Relaxed structures: PdSO4

In PdSO4, every S atom was replaced by Se or Te. Each began in the structure of PdSO4, and the atoms and the lattice relaxed within its symmetry.

PdSO4 (C2/c), relaxed in PBEsol:
{"group": "C2/c", "cell": {"a": 7.286, "b": 6.414, "c": 7.584, "beta": 101.44}, "sites": [["O", "8f", 0.0127, 0.204, 0.0904], ["O", "8f", 0.1754, 0.0547, 0.7912], ["Pd", "4c", 0.25, 0.25, 0], ["S", "4e", 0, 0.0721, 0.25]]}

PdSO4 (C2/c), relaxed in r2SCAN (doubtful: it relaxed to a cell whose proportions differ from the given one's by over 8%):
{"group": "C2/c", "cell": {"a": 7.48, "b": 6.0, "c": 7.697, "beta": 99.57}, "sites": [["O", "8f", 0.0136, 0.2178, 0.0934], ["O", "8f", 0.1679, 0.058, 0.7855], ["Pd", "4c", 0.25, 0.25, 0], ["S", "4e", 0, 0.078, 0.25]]}

PdSeO4 (C2/c), relaxed in PBEsol:
{"group": "C2/c", "cell": {"a": 7.771, "b": 6.445, "c": 7.684, "beta": 98.88}, "sites": [["O", "8f", 0.0165, 0.2149, 0.0733], ["O", "8f", 0.1867, 0.0693, 0.7893], ["Pd", "4c", 0.25, 0.25, 0], ["Se", "4e", 0, 0.066, 0.25]]}

PdSeO4 (C2/c), relaxed in r2SCAN (doubtful: it relaxed to a cell whose proportions differ from the given one's by over 8%):
{"group": "C2/c", "cell": {"a": 7.959, "b": 5.885, "c": 7.924, "beta": 96.83}, "sites": [["O", "8f", 0.0186, 0.2311, 0.0798], ["O", "8f", 0.1766, 0.0807, 0.7828], ["Pd", "4c", 0.25, 0.25, 0], ["Se", "4e", 0, 0.0713, 0.25]]}

PdTeO4 (C2/c), relaxed in r2SCAN:
{"group": "C2/c", "cell": {"a": 8.413, "b": 7.21, "c": 6.48, "beta": 93.01}, "sites": [["O", "8f", 0.0202, 0.1772, 0.0374], ["O", "8f", 0.2164, 0.0718, 0.7673], ["Pd", "4c", 0.25, 0.25, 0], ["Te", "4e", 0, 0.0135, 0.75]]}

PdSeO4 (C2/c), held on the lattice of PdSO4, relaxed in PBEsol:
{"group": "C2/c", "cell": {"a": 7.286, "b": 6.414, "c": 7.584, "beta": 101.45}, "sites": [["O", "8f", 0, 0.221, 0.0647], ["O", "8f", 0.1986, 0.061, 0.7876], ["Pd", "4c", 0.25, 0.25, 0], ["Se", "4e", 0, 0.0776, 0.25]]}

PdSeO4 (C2/c), held on the lattice of PdSO4, relaxed in r2SCAN (doubtful: it relaxed to a cell whose proportions differ from the given one's by over 8%):
{"group": "C2/c", "cell": {"a": 7.472, "b": 6.016, "c": 7.691, "beta": 99.67}, "sites": [["O", "8f", 0.0025, 0.2356, 0.0697], ["O", "8f", 0.1888, 0.0656, 0.7804], ["Pd", "4c", 0.25, 0.25, 0], ["Se", "4e", 0, 0.0841, 0.25]]}
